Relaxed structures: RuPdAs

Films of RuPdAs with (110) faces were cut to different thicknesses. Each has the bulk's composition, and bare surfaces. The in-plane lattice was held at the bulk's, and all atoms relaxed.

The (110) surface of RuPdAs (F-43m), 6.1 Å film, relaxed in r2SCAN:
9
Lattice="5.7454 0 0 0 4.0626 0 0 0 17.0399" pbc="T T F"
As 4.274 0 6.448
Pd 0.004 2.031 6.515
Ru 2.906 2.031 6.641
Pd 2.907 0 8.52
Ru 5.731 0 8.52
As 1.411 2.031 8.52
Ru 2.906 2.031 10.399
Pd 0.004 2.031 10.525
As 4.274 0 10.592

The (110) surface of RuPdAs (F-43m), 6.1 Å film, relaxed in PBEsol:
9
Lattice="5.7127 0 0 0 4.0395 0 0 0 17.0399" pbc="T T F"
As 4.253 0 6.45
Pd 0.001 2.02 6.532
Ru 2.893 2.02 6.65
Pd 2.89 0 8.52
Ru 5.694 0 8.52
As 1.402 2.02 8.52
Ru 2.893 2.02 10.39
Pd 0.001 2.02 10.508
As 4.253 0 10.59

The (110) surface of RuPdAs (F-43m), 8.1 Å film, relaxed in r2SCAN:
12
Lattice="5.7454 0 0 0 4.0626 0 0 0 19.0599" pbc="T T F"
As 4.265 0 6.456
Pd 0.024 2.031 6.481
Ru 2.926 2.031 6.656
Ru 5.731 0 8.473
As 1.419 2.031 8.516
Pd 2.87 0 8.566
As 4.292 0 10.544
Pd 5.743 2.031 10.494
Ru 2.859 2.031 10.587
Ru 0.053 0 12.404
Pd 2.897 0 12.579
As 1.392 2.031 12.604

The (110) surface of RuPdAs (F-43m), 8.1 Å film, relaxed in PBEsol:
12
Lattice="5.7127 0 0 0 4.0395 0 0 0 19.0599" pbc="T T F"
As 4.244 0 6.46
Pd 0.018 2.02 6.507
Ru 2.907 2.02 6.667
Ru 5.7 0 8.479
As 1.412 2.02 8.527
Pd 2.857 0 8.565
As 4.268 0 10.533
Pd 0 2.02 10.494
Ru 2.844 2.02 10.581
Ru 0.05 0 12.393
Pd 2.875 0 12.553
As 1.388 2.02 12.6

The (110) surface of RuPdAs (F-43m), 10.1 Å film, relaxed in r2SCAN:
15
Lattice="5.7454 0 0 0 4.0626 0 0 0 21.0799" pbc="T T F"
As 4.257 0 6.45
Pd 0.005 2.031 6.488
Ru 2.901 2.031 6.628
Pd 2.888 0 8.546
Ru 5.741 0 8.474
As 1.427 2.031 8.514
As 4.325 0 10.54
Pd 0.005 2.031 10.54
Ru 2.886 2.031 10.54
Pd 2.888 0 12.534
Ru 5.741 0 12.606
As 1.427 2.031 12.566
Ru 2.901 2.031 14.452
As 4.257 0 14.63
Pd 0.005 2.031 14.592

The (110) surface of RuPdAs (F-43m), 10.1 Å film, relaxed in PBEsol:
15
Lattice="5.7127 0 0 0 4.0395 0 0 0 21.0799" pbc="T T F"
As 4.236 0 6.461
Pd 0 2.02 6.518
Ru 2.883 2.02 6.645
Ru 5.709 0 8.484
As 1.419 2.02 8.529
Pd 2.874 0 8.553
As 4.3 0 10.54
Pd 0.005 2.02 10.54
Ru 2.871 2.02 10.54
Pd 2.874 0 12.527
Ru 5.709 0 12.596
As 1.419 2.02 12.55
Ru 2.883 2.02 14.435
As 4.236 0 14.619
Pd 0 2.02 14.562

The (110) surface of RuPdAs (F-43m), 12.1 Å film, relaxed in r2SCAN:
18
Lattice="5.7454 0 0 0 4.0626 0 0 0 23.0998" pbc="T T F"
As 4.256 0 6.439
Pd 0.009 2.031 6.475
Ru 2.902 2.031 6.625
Pd 2.884 0 8.543
Ru 5.737 0 8.466
As 1.423 2.031 8.507
As 4.321 0 10.533
Pd 0.006 2.031 10.526
Ru 2.88 2.031 10.545
Ru 0.008 0 12.555
Pd 2.879 0 12.574
As 1.448 2.031 12.567
As 4.296 0 14.593
Pd 0.011 2.031 14.557
Ru 2.864 2.031 14.634
Ru 0.029 0 16.475
Pd 2.882 0 16.625
As 1.383 2.031 16.661

The (110) surface of RuPdAs (F-43m), 12.1 Å film, relaxed in PBEsol:
18
Lattice="5.7127 0 0 0 4.0395 0 0 0 23.0998" pbc="T T F"
As 4.236 0 6.457
Pd 0.004 2.02 6.511
Ru 2.883 2.02 6.647
Ru 5.704 0 8.483
As 1.416 2.02 8.529
Pd 2.869 0 8.555
As 4.297 0 10.538
Pd 0.007 2.02 10.533
Ru 2.865 2.02 10.55
Ru 0.009 0 12.55
Pd 2.863 0 12.567
As 1.44 2.02 12.562
Pd 0.013 2.02 14.544
As 4.272 0 14.57
Ru 2.848 2.02 14.617
Ru 0.026 0 16.452
Pd 2.86 0 16.589
As 1.379 2.02 16.643
